Relaxed structures: AgCu2MnSe4

The amount of S in AgCu2MnSe4 was varied, by putting it in place of one Se atom in cells of 32 and 8 atoms. In each cell the atoms and the lattice relaxed.

S substituting for Se in AgCu2MnSe4 (I-42m), 6.25% S, spin-polarized, relaxed in PBEsol:
32
Lattice="5.5893 5.5893 0 -5.5922 5.5922 -0.0102 0.0114 -5.6006 10.6847" pbc="T T T"
Mn -2.788 2.788 0.002
Mn 2.792 2.798 0.018
Ag 0.001 5.588 0.018
Se 1.533 1.501 1.427
Se -1.537 4.076 1.426
Se 4.088 4.056 1.427
Se 1.514 7.126 1.426
Cu -0.007 2.779 2.671
Cu 2.81 5.597 2.671
Cu -2.859 5.535 2.752
Cu 0.055 8.448 2.752
S -4.339 4.339 3.896
Se 1.274 4.316 3.931
Se -1.273 6.862 3.91
Se -1.279 1.279 3.977
Ag -2.887 2.887 5.242
Mn 0.062 -0.062 5.27
Ag 2.8 2.789 5.346
Mn -0.004 5.593 5.331
Se -1.247 -1.267 6.725
Se 1.267 1.247 6.725
Se -4.28 1.27 6.715
Se -1.27 4.28 6.715
Cu 0.02 -2.805 7.987
Cu -2.778 -0.009 8.003
Cu 2.805 -0.02 7.987
Cu 0.009 2.778 8.003
Se 1.531 -1.531 9.278
Se -1.511 1.511 9.283
Se 4.081 1.508 9.255
Se 1.536 4.053 9.267
Ag 5.596 -0.007 10.681

S substituting for Se in AgCu2MnSe4 (I-42m), 25% S, spin-polarized, relaxed in PBEsol:
8
Lattice="5.5444 -0.0035 0.0225 -0.0035 5.5444 -0.0225 2.7956 -2.7956 5.2837" pbc="T T T"
Se 1.539 1.48 1.379
Se 4.061 4.002 1.379
Cu 2.749 -0.071 2.708
Cu 5.612 2.792 2.708
S 6.802 -1.261 3.868
Se 4.293 1.248 3.925
Ag 8.236 -2.695 5.241
Mn 5.623 -0.082 5.234
